Trigonal Cd3HgS2Se2 from first principles

This crystal was modelled from Cd3ZnS2Se2 (R-3m; itself made from CdS by substitution) by replacing Zn by Hg.

How was it computed?
VASP relaxed the cell in PBEsol, with PBE PAW potentials (S, Se, Cd, Hg), a 500 eV cutoff, Gaussian smearing of 0.1 eV. That geometry also served for r2SCAN (VASP). A copy was also relaxed with the machine-learned potential MACE-MPA-0.

Computing times, on virtual CPUs of a shared Intel Xeon server
Method | k-points | One run
PBEsol (VASP) | 11×11×11 | 2 min on 6 CPUs
r2SCAN (VASP) | 11×11×11 | 8.5 min on 6 CPUs
HSE06 (VASP) | 6×6×6 | 88 min on 16 CPUs
MACE-MPA-0 | n/a | under 1 s on 1 CPU
One run is the wall time to compute the 8-atom cell from scratch, at fixed geometry with those k-points, plus any analysis of its bands, orbitals and charges, which differs between methods.

A machine-learned potential finds that this structure, once disturbed, distorts and gains at least 63 meV per atom. The formation energy's elemental references include the S8 molecule. The density of states is a broadened average over interpolated bands, and can be 20% or more from the value at the Fermi level itself.

What does the calculation predict?
Method | Formation energy (eV/atom) | Volume per atom (Å³) | Density of states at E_F (states/eV per atom)
PBEsol | −0.388 | 21.25 | 0.33
MACE-MPA-0 | −0.376 | 22.54 | n/a
r2SCAN | n/a | n/a | 0.18

It has no band gap in PBEsol. Local-orbital PBEsol in the program SIESTA disagrees on the formation energy, giving −0.524 eV/atom.

What is known of its stability?
At 0 K, MACE-MPA-0 finds it unstable, with imaginary vibration at the zone centre (down to 38i cm⁻¹).

Where are the atoms?
data_Cd3HgS2Se2
_symmetry_space_group_name_H-M 'R-3m'
_symmetry_Int_Tables_number 166
_cell_length_a 3.901
_cell_length_b 3.901
_cell_length_c 38.701
_cell_angle_alpha 90
_cell_angle_beta 90
_cell_angle_gamma 120
loop_
_atom_site_label
_atom_site_fract_x
_atom_site_fract_y
_atom_site_fract_z
S1 0 0 0.373
Hg1 0 0 0.5
Se1 0 0 0.1224
Cd1 0 0 0
Cd2 0 0 0.2541